Relaxed structures: Mo3Ru2

In Mo3Ru2, every Mo atom was replaced by Ta or W. Each began in the structure of Mo3Ru2, and the atoms and the lattice relaxed within its symmetry.

Mo3Ru2 (R-3m), unstable to distortion according to a learned potential, relaxed in r2SCAN:
{"group": "R-3m", "cell": {"a": 2.745, "c": 34.462}, "sites": [["Mo", "3b", 0, 0, 0.5], ["Mo", "6c", 0, 0, 0.0951], ["Ru", "6c", 0, 0, 0.2997]]}

Mo3Ru2 (R-3m), unstable to distortion according to a learned potential, relaxed in PBEsol:
{"group": "R-3m", "cell": {"a": 2.727, "c": 34.286}, "sites": [["Mo", "3b", 0, 0, 0.5], ["Mo", "6c", 0, 0, 0.0952], ["Ru", "6c", 0, 0, 0.2999]]}

Ta3Ru2 (R-3m), unstable to distortion according to a learned potential, relaxed in PBEsol:
{"group": "R-3m", "cell": {"a": 2.954, "c": 32.651}, "sites": [["Ru", "6c", 0, 0, 0.2995], ["Ta", "3b", 0, 0, 0.5], ["Ta", "6c", 0, 0, 0.0945]]}

W3Ru2 (R-3m), unstable to distortion according to a learned potential, relaxed in PBEsol:
{"group": "R-3m", "cell": {"a": 2.753, "c": 34.248}, "sites": [["Ru", "6c", 0, 0, 0.2999], ["W", "3b", 0, 0, 0.5], ["W", "6c", 0, 0, 0.0953]]}

Ta3Ru2 (R-3m), held on the lattice of Mo3Ru2, relaxed in r2SCAN:
{"group": "R-3m", "cell": {"a": 2.745, "c": 34.465}, "sites": [["Ru", "6c", 0, 0, 0.3032], ["Ta", "3b", 0, 0, 0.5], ["Ta", "6c", 0, 0, 0.0943]]}

Ta3Ru2 (R-3m), held on the lattice of Mo3Ru2, relaxed in PBEsol:
{"group": "R-3m", "cell": {"a": 2.727, "c": 34.285}, "sites": [["Ru", "6c", 0, 0, 0.3032], ["Ta", "3b", 0, 0, 0.5], ["Ta", "6c", 0, 0, 0.0943]]}
